Computed properties of PtPdNi2 (I-4m2)

The starting structure is that of Ni (Fm-3m), with 1/4 of the Ni replaced by Pd and 1/4 of the Ni replaced by Pt in one ordered arrangement.

VASP relaxed the cell in PBEsol, with PBE PAW potentials (Ni, Pd, Pt), a 450 eV cutoff, Gaussian smearing of 0.1 eV. A copy was also relaxed with the machine-learned potential PET-OMat-S.

Computing times, on virtual CPUs of a shared server
Method | k-points | One run
PBEsol (VASP) | 15×15×15 | 2.7 min on 4 CPUs
PET-OMat-S | n/a | under 1 s on 1 CPU
One run is the wall time to compute the 4-atom cell from scratch, at fixed geometry with those k-points, plus any analysis of its bands, orbitals and charges, which differs between methods.

The plasma energy is the unscreened one, from the bands' slopes on the Fermi surface, which was sampled on a fine grid of its own, and not on the k-mesh. It is not the plasmon's energy, which is shifted by transitions between bands. Among metals that have been measured, Drude fits to optical data mostly come within 10% of such values for simple and noble metals. They are up to about 40% lower for transition metals and their compounds, and lower still for strongly correlated ones. The mean over directions is a root mean square. Spin-orbit coupling can matter with Pt: in tests on metals with 5d elements, it lowered the plasma energy by 5% typically and 17% at most. Bulk PtPdNi2 was computed with parallel spins. At its relaxed geometry under PBEsol, the lower of two antiparallel starts ends about 50 meV per magnetic atom higher, and no other order was tried.

The crystal is tetragonal (I-4m2). Its primitive cell in POSCAR format:
PtPdNi2
1.0
-1.8374 1.8374 3.7711
1.8374 -1.8374 3.7711
1.8374 1.8374 -3.7711
Ni Pd Pt
2 1 1
Direct
0.5 0.5 0
0.25 0.75 0.5
0 0 0
0.75 0.25 0.5

Property | PBEsol | PET-OMat-S
Formation energy (eV/atom) | −0.016 | −0.028
Spin moment per atom (μB) | 0.53 | n/a
Volume per atom (Å³) | 12.73 | 13.27
Drude plasma energy (mean over directions), in eV | 5.50 | n/a

It has no band gap in PBEsol, and the states at the Fermi level are mainly Ni d.

At 0 K, PET-OMat-S finds no imaginary vibration in a supercell of 32 atoms.